Relaxed structures: LaCoGa6

In LaCoGa6, every Ga atom was replaced by Al, Zn or In. Each began in the structure of LaCoGa6, and the atoms and the lattice relaxed within its symmetry.

LaCoGa6 (P4/mmm), relaxed in PBEsol (our DFT code):
{"group": "P4/mmm", "cell": {"a": 4.193, "c": 7.988}, "sites": [["Co", "1b", 0, 0, 0.5], ["Ga", "2h", 0.5, 0.5, 0.1506], ["Ga", "4i", 0, 0.5, 0.3397], ["La", "1a", 0, 0, 0]]}

LaCoGa6 (P4/mmm), relaxed in rev-vdW-DF2 (VASP):
{"group": "P4/mmm", "cell": {"a": 4.234, "c": 8.043}, "sites": [["Co", "1b", 0, 0, 0.5], ["Ga", "2h", 0.5, 0.5, 0.1507], ["Ga", "4i", 0, 0.5, 0.3397], ["La", "1a", 0, 0, 0]]}

LaCoGa6 (P4/mmm), relaxed in BEEF-vdW (VASP):
{"group": "P4/mmm", "cell": {"a": 4.285, "c": 8.143}, "sites": [["Co", "1b", 0, 0, 0.5], ["Ga", "2h", 0.5, 0.5, 0.1506], ["Ga", "4i", 0, 0.5, 0.3397], ["La", "1a", 0, 0, 0]]}

LaCoGa6 (P4/mmm), relaxed in HSE03 (our DFT code):
{"group": "P4/mmm", "cell": {"a": 4.226, "c": 8.095}, "sites": [["Co", "1b", 0, 0, 0.5], ["Ga", "2h", 0.5, 0.5, 0.1501], ["Ga", "4i", 0, 0.5, 0.3417], ["La", "1a", 0, 0, 0]]}

LaCoGa6 (P4/mmm), relaxed in HSE06 (our DFT code):
{"group": "P4/mmm", "cell": {"a": 4.22, "c": 8.087}, "sites": [["Co", "1b", 0, 0, 0.5], ["Ga", "2h", 0.5, 0.5, 0.1501], ["Ga", "4i", 0, 0.5, 0.3418], ["La", "1a", 0, 0, 0]]}

LaCoGa6 (P4/mmm), relaxed in vdW-DF-cx (SIESTA):
{"group": "P4/mmm", "cell": {"a": 4.231, "c": 8.074}, "sites": [["Co", "1b", 0, 0, 0.5], ["Ga", "2h", 0.5, 0.5, 0.1502], ["Ga", "4i", 0, 0.5, 0.3394], ["La", "1a", 0, 0, 0]]}

LaCoAl6 (P4/mmm), relaxed in PBEsol (our DFT code):
{"group": "P4/mmm", "cell": {"a": 4.179, "c": 8.358}, "sites": [["Al", "2h", 0.5, 0.5, 0.1487], ["Al", "4i", 0, 0.5, 0.3444], ["Co", "1b", 0, 0, 0.5], ["La", "1a", 0, 0, 0]]}

LaCoAl6 (P4/mmm), relaxed in HSE03 (our DFT code):
{"group": "P4/mmm", "cell": {"a": 4.202, "c": 8.368}, "sites": [["Al", "2h", 0.5, 0.5, 0.1494], ["Al", "4i", 0, 0.5, 0.3459], ["Co", "1b", 0, 0, 0.5], ["La", "1a", 0, 0, 0]]}

LaCoAl6 (P4/mmm), relaxed in HSE06 (our DFT code):
{"group": "P4/mmm", "cell": {"a": 4.201, "c": 8.358}, "sites": [["Al", "2h", 0.5, 0.5, 0.1493], ["Al", "4i", 0, 0.5, 0.3461], ["Co", "1b", 0, 0, 0.5], ["La", "1a", 0, 0, 0]]}

LaCoAl6 (P4/mmm), relaxed in vdW-DF-cx (SIESTA):
{"group": "P4/mmm", "cell": {"a": 4.204, "c": 8.403}, "sites": [["Al", "2h", 0.5, 0.5, 0.1487], ["Al", "4i", 0, 0.5, 0.3437], ["Co", "1b", 0, 0, 0.5], ["La", "1a", 0, 0, 0]]}

LaCoZn6 (P4/mmm), spin-polarized, not the ground state, unstable to distortion according to a learned potential, relaxed in PBEsol (our DFT code):
{"group": "P4/mmm", "cell": {"a": 4.185, "c": 7.796}, "sites": [["Co", "1b", 0, 0, 0.5], ["La", "1a", 0, 0, 0], ["Zn", "2h", 0.5, 0.5, 0.1575], ["Zn", "4i", 0, 0.5, 0.3379]]}

LaCoZn6 (P4/mmm), spin-polarized, not the ground state, unstable to distortion according to a learned potential, relaxed in HSE03 (our DFT code):
{"group": "P4/mmm", "cell": {"a": 4.362, "c": 7.905}, "sites": [["Co", "1b", 0, 0, 0.5], ["La", "1a", 0, 0, 0], ["Zn", "2h", 0.5, 0.5, 0.1556], ["Zn", "4i", 0, 0.5, 0.3322]]}

LaCoZn6 (P4/mmm), spin-polarized, not the ground state, unstable to distortion according to a learned potential, relaxed in HSE06 (our DFT code):
{"group": "P4/mmm", "cell": {"a": 4.365, "c": 7.874}, "sites": [["Co", "1b", 0, 0, 0.5], ["La", "1a", 0, 0, 0], ["Zn", "2h", 0.5, 0.5, 0.156], ["Zn", "4i", 0, 0.5, 0.332]]}

LaCoZn6 (P4/mmm), spin-polarized, not the ground state, unstable to distortion according to a learned potential, relaxed in vdW-DF-cx (SIESTA):
{"group": "P4/mmm", "cell": {"a": 4.145, "c": 7.869}, "sites": [["Co", "1b", 0, 0, 0.5], ["La", "1a", 0, 0, 0], ["Zn", "2h", 0.5, 0.5, 0.1551], ["Zn", "4i", 0, 0.5, 0.3366]]}

LaCoIn6 (P4/mmm), unstable to distortion according to a learned potential, relaxed in PBEsol (our DFT code):
{"group": "P4/mmm", "cell": {"a": 4.482, "c": 9.377}, "sites": [["Co", "1b", 0, 0, 0.5], ["In", "2h", 0.5, 0.5, 0.1436], ["In", "4i", 0, 0.5, 0.344], ["La", "1a", 0, 0, 0]]}

LaCoIn6 (P4/mmm), unstable to distortion according to a learned potential, relaxed in rev-vdW-DF2 (VASP):
{"group": "P4/mmm", "cell": {"a": 4.522, "c": 9.505}, "sites": [["Co", "1b", 0, 0, 0.5], ["In", "2h", 0.5, 0.5, 0.1432], ["In", "4i", 0, 0.5, 0.3442], ["La", "1a", 0, 0, 0]]}

LaCoIn6 (P4/mmm), unstable to distortion according to a learned potential, relaxed in BEEF-vdW (VASP):
{"group": "P4/mmm", "cell": {"a": 4.585, "c": 9.72}, "sites": [["Co", "1b", 0, 0, 0.5], ["In", "2h", 0.5, 0.5, 0.1429], ["In", "4i", 0, 0.5, 0.345], ["La", "1a", 0, 0, 0]]}

LaCoIn6 (P4/mmm), unstable to distortion according to a learned potential, relaxed in HSE03 (our DFT code):
{"group": "P4/mmm", "cell": {"a": 4.498, "c": 9.579}, "sites": [["Co", "1b", 0, 0, 0.5], ["In", "2h", 0.5, 0.5, 0.1422], ["In", "4i", 0, 0.5, 0.3457], ["La", "1a", 0, 0, 0]]}

LaCoIn6 (P4/mmm), unstable to distortion according to a learned potential, relaxed in HSE06 (our DFT code):
{"group": "P4/mmm", "cell": {"a": 4.495, "c": 9.545}, "sites": [["Co", "1b", 0, 0, 0.5], ["In", "2h", 0.5, 0.5, 0.1422], ["In", "4i", 0, 0.5, 0.3456], ["La", "1a", 0, 0, 0]]}

LaCoIn6 (P4/mmm), unstable to distortion according to a learned potential, relaxed in vdW-DF-cx (SIESTA):
{"group": "P4/mmm", "cell": {"a": 4.504, "c": 9.477}, "sites": [["Co", "1b", 0, 0, 0.5], ["In", "2h", 0.5, 0.5, 0.1434], ["In", "4i", 0, 0.5, 0.3442], ["La", "1a", 0, 0, 0]]}

LaCoAl6 (P4/mmm), held on the lattice of LaCoGa6, relaxed in r2SCAN (our DFT code):
{"group": "P4/mmm", "cell": {"a": 4.23, "c": 8.006}, "sites": [["Al", "2h", 0.5, 0.5, 0.1516], ["Al", "4i", 0, 0.5, 0.3425], ["Co", "1b", 0, 0, 0.5], ["La", "1a", 0, 0, 0]]}

LaCoAl6 (P4/mmm), held on the lattice of LaCoGa6, relaxed in PBEsol (our DFT code):
{"group": "P4/mmm", "cell": {"a": 4.193, "c": 7.988}, "sites": [["Al", "2h", 0.5, 0.5, 0.1507], ["Al", "4i", 0, 0.5, 0.3417], ["Co", "1b", 0, 0, 0.5], ["La", "1a", 0, 0, 0]]}

LaCoAl6 (P4/mmm), held on the lattice of LaCoGa6, relaxed in HSE03 (our DFT code):
{"group": "P4/mmm", "cell": {"a": 4.227, "c": 8.09}, "sites": [["Al", "2h", 0.5, 0.5, 0.1509], ["Al", "4i", 0, 0.5, 0.3438], ["Co", "1b", 0, 0, 0.5], ["La", "1a", 0, 0, 0]]}

LaCoAl6 (P4/mmm), held on the lattice of LaCoGa6, relaxed in HSE06 (our DFT code):
{"group": "P4/mmm", "cell": {"a": 4.222, "c": 8.079}, "sites": [["Al", "2h", 0.5, 0.5, 0.1509], ["Al", "4i", 0, 0.5, 0.3439], ["Co", "1b", 0, 0, 0.5], ["La", "1a", 0, 0, 0]]}

LaCoAl6 (P4/mmm), held on the lattice of LaCoGa6, relaxed in vdW-DF-cx (SIESTA):
{"group": "P4/mmm", "cell": {"a": 4.23, "c": 8.075}, "sites": [["Al", "2h", 0.5, 0.5, 0.1506], ["Al", "4i", 0, 0.5, 0.3414], ["Co", "1b", 0, 0, 0.5], ["La", "1a", 0, 0, 0]]}
